Computed properties of Sr2RhPtSi2 (P-4m2)

Sr2RhPtSi2 was derived from Sr2RhCoSi2 (P-4m2) by replacing Co by Pt.

How was it computed?
The geometry is from r2SCAN (VASP, 450 eV cutoff) under symmetry constraints. Single-point runs followed with the hybrid HSE06 (VASP). Values from PBEsol (Quantum ESPRESSO) and the machine-learned potential SevenNet-l3i5 follow a separate relaxation.

Computing times, on virtual CPUs of a shared Intel Xeon server
Method | k-points | One run
r2SCAN (VASP) | 9×9×4 | not given
r2SCAN (GPAW) | 9×9×4 | 1.7 min on 8 CPUs
PBEsol (Quantum ESPRESSO) | 9×9×4 | not given
SCAN (VASP) | 9×9×4 | not given
HSE06 (VASP) | 8×8×4 | not given
SevenNet-l3i5 | n/a | under 1 s on 1 CPU
PBEsol+DMFT (w2dynamics) | 8×8×4 | not given
One run is the wall time to compute the 6-atom cell from scratch, at fixed geometry with those k-points, plus any analysis of its bands, orbitals and charges, which differs between methods. HSE06 (VASP) takes its exact exchange from every second k-point along each axis. DMFT's k-points and times are for primitive cells, which can have fewer atoms, and one run covers its bands and all the iterations of its loop.

HSE06 tends to make a metal's bands too wide and its moments too large, so a GGA is often nearer to measurement. The density of states is a broadened average over interpolated bands, and can be 20% or more from the value at the Fermi level itself.

Where are the atoms?
The crystal is tetragonal (P-4m2). Its primitive cell in fractional coordinates:
a, b, c = 4.033, 4.033, 9.093 Å; α, β, γ = 90°, 90°, 90°
Si 0 0.5 0.8532
Si 0.5 0 0.1468
Pt 0 0 0
Sr 0 0.5 0.3075
Sr 0.5 0 0.6925
Rh 0.5 0.5 0

What is known of its stability?
At 0 K, SevenNet-l3i5 finds it unstable against strain.

What does the calculation predict?
Property | r2SCAN | HSE06 | PBEsol | SevenNet-l3i5
Formation energy (eV/atom) | −0.829 | n/a | −0.796 | −0.784
Volume per atom (Å³) | 24.65 | n/a | 23.07 | 25.29
Density of states at E_F (states/eV per atom) | 0.37 | 0.27 | 0.38 | n/a

It has no band gap in r2SCAN. It has none in HSE06 either. Dynamical mean-field theory (PBEsol+DMFT in w2dynamics; U = 4.5 eV and J = 0.67 eV on Rh d) describes the paramagnet at 600 K. Such results depend on U and J. The paramagnet is a Fermi liquid. It has a mass enhancement of 1.0 and no large unscreened d moment.